Relaxed structures: Nb3GaC

In Nb3GaC, a fraction x of the Ga atoms was replaced by Al. Every composition used one cell of 10 atoms with 2 of these sites, and the atoms and the lattice relaxed.

Nb3GaC (Cmcm), relaxed in PBEsol (GPAW):
{"group": "Cmcm", "cell": {"a": 3.253, "b": 10.671, "c": 8.385}, "sites": [["C", "4a", 0, 0, 0], ["Ga", "4c", 0, 0.2546, 0.25], ["Nb", "4c", 0, 0.0495, 0.75], ["Nb", "8f", 0, 0.3691, 0.5494]]}

Nb6AlGaC2 (Amm2), relaxed in PBEsol (GPAW):
{"group": "Amm2", "cell": {"a": 8.431, "b": 3.235, "c": 10.74}, "sites": [["Al", "2b", 0.5, 0, 0.7461], ["C", "4c", 0.2492, 0, 0.0004], ["Ga", "2a", 0, 0, 0.2549], ["Nb", "2a", 0, 0, 0.9511], ["Nb", "2b", 0.5, 0, 0.0462], ["Nb", "4c", 0.2013, 0, 0.631], ["Nb", "4c", 0.2963, 0, 0.3694]]}

Nb3AlC (Cmcm), relaxed in PBEsol (GPAW):
{"group": "Cmcm", "cell": {"a": 3.219, "b": 10.799, "c": 8.481}, "sites": [["Al", "4c", 0, 0.2541, 0.25], ["C", "4a", 0, 0, 0], ["Nb", "4c", 0, 0.0455, 0.75], ["Nb", "8f", 0, 0.3694, 0.5456]]}
